Relaxed structures: InAlCl6

Biaxial strain was applied to InAlCl6 in the (001) plane. Positive strain is tensile. Indices refer to the conventional cell of the ordered crystal (C2). The atoms and the rest of the lattice relaxed, so that the only stress is the imposed one.

InAlCl6 (C2), relaxed in BEEF-vdW (VASP):
{"group": "C2", "cell": {"a": 6.331, "b": 10.954, "c": 6.47, "beta": 108.95}, "sites": [["Al", "2a", 0, 0.6668, 0], ["Cl", "4c", 0.215, 0.8213, 0.2289], ["Cl", "4c", 0.2285, 0.661, 0.7766], ["Cl", "4c", 0.2354, 0.5188, 0.2268], ["In", "2a", 0, 0.9997, 0]]}

InAlCl6 (C2), relaxed in vdW-DF-cx (SIESTA):
{"group": "C2", "cell": {"a": 6.235, "b": 10.793, "c": 6.252, "beta": 109.27}, "sites": [["Al", "2a", 0, 0.6668, 0], ["Cl", "4c", 0.2239, 0.8217, 0.2382], ["Cl", "4c", 0.2294, 0.6637, 0.7674], ["Cl", "4c", 0.236, 0.5157, 0.2362], ["In", "2a", 0, 0.9997, 0]]}

InAlCl6 (C2), -0.5% biaxial strain in the (001) plane, relaxed in HSE06+D3 (VASP):
{"group": "C2", "cell": {"a": 6.194, "b": 10.723, "c": 6.396, "beta": 108.57}, "sites": [["Al", "2a", 0, 0.6669, 0], ["Cl", "4c", 0.2164, 0.8218, 0.2277], ["Cl", "4c", 0.2304, 0.6613, 0.7758], ["Cl", "4c", 0.2347, 0.5178, 0.2264], ["In", "2a", 0, 0.9999, 0]]}

InAlCl6 (C2), -0.5% biaxial strain in the (001) plane, relaxed in rVV10 (our DFT code):
{"group": "C2", "cell": {"a": 6.238, "b": 10.795, "c": 6.175, "beta": 109.38}, "sites": [["Al", "2a", 0, 0.6667, 0], ["Cl", "4c", 0.2254, 0.8212, 0.2421], ["Cl", "4c", 0.229, 0.6647, 0.7648], ["Cl", "4c", 0.2351, 0.5153, 0.2398], ["In", "2a", 0, 0.9995, 0]]}

InAlCl6 (C2), -0.5% biaxial strain in the (001) plane, relaxed in r2SCAN+D3(BJ) (our DFT code):
{"group": "C2", "cell": {"a": 6.172, "b": 10.683, "c": 6.224, "beta": 108.95}, "sites": [["Al", "2a", 0, 0.6669, 0], ["Cl", "4c", 0.2217, 0.8219, 0.2355], ["Cl", "4c", 0.2305, 0.6631, 0.7692], ["Cl", "4c", 0.2353, 0.516, 0.2338], ["In", "2a", 0, 0.9997, 0]]}

InAlCl6 (C2), -0.5% biaxial strain in the (001) plane, relaxed in BEEF-vdW (VASP):
{"group": "C2", "cell": {"a": 6.299, "b": 10.9, "c": 6.477, "beta": 108.85}, "sites": [["Al", "2a", 0, 0.6668, 0], ["Cl", "4c", 0.2166, 0.8213, 0.2288], ["Cl", "4c", 0.229, 0.6616, 0.7764], ["Cl", "4c", 0.2348, 0.5181, 0.2269], ["In", "2a", 0, 0.9997, 0]]}

InAlCl6 (C2), -0.5% biaxial strain in the (001) plane, relaxed in vdW-DF-cx (SIESTA):
{"group": "C2", "cell": {"a": 6.203, "b": 10.739, "c": 6.258, "beta": 109.15}, "sites": [["Al", "2a", 0, 0.6668, 0], ["Cl", "4c", 0.2256, 0.8217, 0.2381], ["Cl", "4c", 0.2301, 0.6645, 0.7672], ["Cl", "4c", 0.2353, 0.5149, 0.2363], ["In", "2a", 0, 0.9997, 0]]}

InAlCl6 (C2), +0.5% biaxial strain in the (001) plane, relaxed in HSE06+D3 (VASP):
{"group": "C2", "cell": {"a": 6.256, "b": 10.831, "c": 6.383, "beta": 108.79}, "sites": [["Al", "2a", 0, 0.6669, 0], ["Cl", "4c", 0.2131, 0.8218, 0.2277], ["Cl", "4c", 0.2292, 0.6599, 0.7762], ["Cl", "4c", 0.2361, 0.5193, 0.2262], ["In", "2a", 0, 0.9998, 0]]}

InAlCl6 (C2), +0.5% biaxial strain in the (001) plane, relaxed in rVV10 (our DFT code):
{"group": "C2", "cell": {"a": 6.3, "b": 10.904, "c": 6.159, "beta": 109.62}, "sites": [["Al", "2a", 0, 0.6668, 0], ["Cl", "4c", 0.222, 0.8212, 0.2423], ["Cl", "4c", 0.2278, 0.6633, 0.7653], ["Cl", "4c", 0.2364, 0.5167, 0.2397], ["In", "2a", 0, 0.9994, 0]]}

InAlCl6 (C2), +0.5% biaxial strain in the (001) plane, relaxed in r2SCAN+D3(BJ) (our DFT code):
{"group": "C2", "cell": {"a": 6.234, "b": 10.79, "c": 6.21, "beta": 109.16}, "sites": [["Al", "2a", 0, 0.6669, 0], ["Cl", "4c", 0.2182, 0.8219, 0.2355], ["Cl", "4c", 0.2293, 0.6616, 0.7696], ["Cl", "4c", 0.2366, 0.5175, 0.2336], ["In", "2a", 0, 0.9997, 0]]}

InAlCl6 (C2), +0.5% biaxial strain in the (001) plane, relaxed in BEEF-vdW (VASP):
{"group": "C2", "cell": {"a": 6.362, "b": 11.009, "c": 6.462, "beta": 109.04}, "sites": [["Al", "2a", 0, 0.6668, 0], ["Cl", "4c", 0.2134, 0.8213, 0.2289], ["Cl", "4c", 0.228, 0.6603, 0.7767], ["Cl", "4c", 0.2358, 0.5195, 0.2267], ["In", "2a", 0, 0.9997, 0]]}

InAlCl6 (C2), +0.5% biaxial strain in the (001) plane, relaxed in vdW-DF-cx (SIESTA):
{"group": "C2", "cell": {"a": 6.266, "b": 10.847, "c": 6.245, "beta": 109.39}, "sites": [["Al", "2a", 0, 0.6668, 0], ["Cl", "4c", 0.2223, 0.8217, 0.2382], ["Cl", "4c", 0.2288, 0.663, 0.7676], ["Cl", "4c", 0.2366, 0.5164, 0.2361], ["In", "2a", 0, 0.9996, 0]]}

InAlCl6 (C2), +1% biaxial strain in the (001) plane, relaxed in HSE06+D3 (VASP):
{"group": "C2", "cell": {"a": 6.288, "b": 10.885, "c": 6.374, "beta": 108.88}, "sites": [["Al", "2a", 0, 0.6669, 0], ["Cl", "4c", 0.2114, 0.8218, 0.2277], ["Cl", "4c", 0.2286, 0.6591, 0.7764], ["Cl", "4c", 0.2366, 0.52, 0.2262], ["In", "2a", 0, 0.9998, 0]]}

InAlCl6 (C2), +1% biaxial strain in the (001) plane, relaxed in rVV10 (our DFT code):
{"group": "C2", "cell": {"a": 6.332, "b": 10.958, "c": 6.151, "beta": 109.73}, "sites": [["Al", "2a", 0, 0.6668, 0], ["Cl", "4c", 0.2203, 0.8212, 0.2424], ["Cl", "4c", 0.2272, 0.6625, 0.7655], ["Cl", "4c", 0.237, 0.5175, 0.2397], ["In", "2a", 0, 0.9994, 0]]}

InAlCl6 (C2), +1% biaxial strain in the (001) plane, relaxed in r2SCAN+D3(BJ) (our DFT code):
{"group": "C2", "cell": {"a": 6.265, "b": 10.844, "c": 6.202, "beta": 109.27}, "sites": [["Al", "2a", 0, 0.6669, 0], ["Cl", "4c", 0.2166, 0.8219, 0.2356], ["Cl", "4c", 0.2287, 0.6608, 0.7698], ["Cl", "4c", 0.2372, 0.5182, 0.2336], ["In", "2a", 0, 0.9997, 0]]}

InAlCl6 (C2), +1% biaxial strain in the (001) plane, relaxed in BEEF-vdW (VASP):
{"group": "C2", "cell": {"a": 6.394, "b": 11.064, "c": 6.455, "beta": 109.15}, "sites": [["Al", "2a", 0, 0.6668, 0], ["Cl", "4c", 0.2119, 0.8213, 0.2289], ["Cl", "4c", 0.2274, 0.6597, 0.7769], ["Cl", "4c", 0.2364, 0.5202, 0.2267], ["In", "2a", 0, 0.9997, 0]]}

InAlCl6 (C2), +1% biaxial strain in the (001) plane, relaxed in vdW-DF-cx (SIESTA):
{"group": "C2", "cell": {"a": 6.297, "b": 10.901, "c": 6.237, "beta": 109.5}, "sites": [["Al", "2a", 0, 0.6668, 0], ["Cl", "4c", 0.2206, 0.8217, 0.2384], ["Cl", "4c", 0.2282, 0.6623, 0.7678], ["Cl", "4c", 0.2373, 0.5171, 0.2361], ["In", "2a", 0, 0.9996, 0]]}

InAlCl6 (C2), +1% biaxial strain in the (001) plane, other dimensions held, relaxed in HSE06+D3 (VASP):
{"group": "C2", "cell": {"a": 6.288, "b": 10.885, "c": 6.395, "beta": 108.85}, "sites": [["Al", "2a", 0, 0.6669, 0], ["Cl", "4c", 0.2112, 0.8218, 0.227], ["Cl", "4c", 0.2286, 0.659, 0.7769], ["Cl", "4c", 0.2366, 0.5201, 0.2255], ["In", "2a", 0, 0.9998, 0]]}

InAlCl6 (C2), +1% biaxial strain in the (001) plane, other dimensions held, relaxed in rVV10 (our DFT code):
{"group": "C2", "cell": {"a": 6.332, "b": 10.958, "c": 6.174, "beta": 109.68}, "sites": [["Al", "2a", 0, 0.6668, 0], ["Cl", "4c", 0.2201, 0.8212, 0.2415], ["Cl", "4c", 0.2272, 0.6624, 0.766], ["Cl", "4c", 0.237, 0.5176, 0.2389], ["In", "2a", 0, 0.9995, 0]]}

InAlCl6 (C2), +1% biaxial strain in the (001) plane, other dimensions held, relaxed in r2SCAN+D3(BJ) (our DFT code):
{"group": "C2", "cell": {"a": 6.265, "b": 10.844, "c": 6.224, "beta": 109.26}, "sites": [["Al", "2a", 0, 0.6669, 0], ["Cl", "4c", 0.2165, 0.8219, 0.2348], ["Cl", "4c", 0.2287, 0.6608, 0.7704], ["Cl", "4c", 0.2373, 0.5183, 0.2329], ["In", "2a", 0, 0.9997, 0]]}

InAlCl6 (C2), +1% biaxial strain in the (001) plane, other dimensions held, relaxed in BEEF-vdW (VASP):
{"group": "C2", "cell": {"a": 6.394, "b": 11.064, "c": 6.475, "beta": 109.11}, "sites": [["Al", "2a", 0, 0.6668, 0], ["Cl", "4c", 0.2118, 0.8213, 0.2281], ["Cl", "4c", 0.2275, 0.6595, 0.7773], ["Cl", "4c", 0.2363, 0.5202, 0.226], ["In", "2a", 0, 0.9997, 0]]}

InAlCl6 (C2), +1% biaxial strain in the (001) plane, other dimensions held, relaxed in vdW-DF-cx (SIESTA):
{"group": "C2", "cell": {"a": 6.297, "b": 10.901, "c": 6.259, "beta": 109.45}, "sites": [["Al", "2a", 0, 0.6668, 0], ["Cl", "4c", 0.2204, 0.8217, 0.2375], ["Cl", "4c", 0.2283, 0.6622, 0.7684], ["Cl", "4c", 0.2372, 0.5172, 0.2353], ["In", "2a", 0, 0.9996, 0]]}
